Relaxed structures: AlBN2

In AlBN2, every Al atom was replaced by Sc, Ga or In. Each began in the structure of AlBN2, and the atoms and the lattice relaxed within its symmetry.

ScBN2 (Pmm2), unstable to distortion according to a learned potential, relaxed in r2SCAN+rVV10 (VASP):
{"group": "Pmm2", "cell": {"a": 2.767, "b": 5.186, "c": 5.737}, "sites": [["B", "1b", 0, 0.5, 0.694], ["B", "1c", 0.5, 0, 0.4505], ["N", "1a", 0, 0, 0.5713], ["N", "1b", 0, 0.5, 0.448], ["N", "1c", 0.5, 0, 0.1893], ["N", "1d", 0.5, 0.5, 0.8313], ["Sc", "1a", 0, 0, 0.9313], ["Sc", "1d", 0.5, 0.5, 0.2176]]}

GaBN2 (Pmm2), unstable to distortion according to a learned potential, relaxed in r2SCAN+rVV10 (VASP):
{"group": "Pmm2", "cell": {"a": 2.776, "b": 6.338, "c": 5.06}, "sites": [["B", "1b", 0, 0.5, 0.6933], ["B", "1c", 0.5, 0, 0.4627], ["Ga", "1a", 0, 0, 0.9568], ["Ga", "1d", 0.5, 0.5, 0.1963], ["N", "1a", 0, 0, 0.5959], ["N", "1b", 0, 0.5, 0.4156], ["N", "1c", 0.5, 0, 0.1809], ["N", "1d", 0.5, 0.5, 0.8317]]}

GaBN2 (Pmm2), unstable to distortion according to a learned potential, relaxed in rev-vdW-DF2 (VASP):
{"group": "Pmm2", "cell": {"a": 2.787, "b": 6.449, "c": 5.077}, "sites": [["B", "1b", 0, 0.5, 0.6967], ["B", "1c", 0.5, 0, 0.4601], ["Ga", "1a", 0, 0, 0.9541], ["Ga", "1d", 0.5, 0.5, 0.1988], ["N", "1a", 0, 0, 0.5926], ["N", "1b", 0, 0.5, 0.4187], ["N", "1c", 0.5, 0, 0.1784], ["N", "1d", 0.5, 0.5, 0.8339]]}

InBN2 (Pmm2), unstable to distortion according to a learned potential, relaxed in r2SCAN+rVV10 (VASP):
{"group": "Pmm2", "cell": {"a": 2.855, "b": 6.223, "c": 5.542}, "sites": [["B", "1b", 0, 0.5, 0.7188], ["B", "1c", 0.5, 0, 0.432], ["In", "1a", 0, 0, 0.9168], ["In", "1d", 0.5, 0.5, 0.2207], ["N", "1a", 0, 0, 0.5506], ["N", "1b", 0, 0.5, 0.4706], ["N", "1c", 0.5, 0, 0.1761], ["N", "1d", 0.5, 0.5, 0.8477]]}

ScBN2 (Pmm2), held on the lattice of AlBN2, relaxed in r2SCAN+rVV10 (VASP):
{"group": "Pmm2", "cell": {"a": 2.754, "b": 6.252, "c": 4.99}, "sites": [["B", "1b", 0, 0.5, 0.7241], ["B", "1c", 0.5, 0, 0.4453], ["N", "1a", 0, 0, 0.5531], ["N", "1b", 0, 0.5, 0.4546], ["N", "1c", 0.5, 0, 0.1704], ["N", "1d", 0.5, 0.5, 0.8396], ["Sc", "1a", 0, 0, 0.9266], ["Sc", "1d", 0.5, 0.5, 0.2196]]}
